TaSbI (P3m1)

This crystal was derived from TaAsI (P3m1; itself made from VSe2 by substitution) by replacing As by Sb.

How was it computed?
Structure relaxed by PBE+D3(BJ) in the program GPAW.

Computing times, on virtual CPUs of a shared server
Method | k-points | One run
PBE+D3(BJ) (GPAW) | 13×13×6 | 88 s on 2 CPUs
One run is the wall time to compute the 3-atom cell from scratch, at fixed geometry with those k-points, plus any analysis of its bands, orbitals and charges, which differs between methods.

A machine-learned potential finds that this structure, once disturbed, distorts and gains at least 87 meV per atom. The density of states is a broadened average over interpolated bands, and can be 20% or more from the value at the Fermi level itself. The formation energy's elemental references include the I2 molecule. The Fermi velocity is from interpolated bands, which at times puts it 10 to 20% too low.

Where are the atoms?
The crystal is trigonal (P3m1). Its primitive cell in extended XYZ format, in Å:
3
Lattice="3.6477 0 0 -1.8238 3.159 0 0 0 6.6951" pbc="T T T"
Sb 0 2.106 1.854
I 1.824 1.053 4.813
Ta 0 0 0.028

What does the calculation predict?
Method | Formation energy (eV/atom) | Volume per atom (Å³) | Density of states at E_F (states/eV per atom) | Mean Fermi velocity (10⁵ m/s)
PBE+D3(BJ) | −0.024 | 25.72 | 0.72 | 4.2

It has no band gap in PBE+D3(BJ), and the states at the Fermi level are mainly Ta d. Local-orbital LDA in the program SIESTA disagrees on the formation energy, giving −0.169 eV/atom.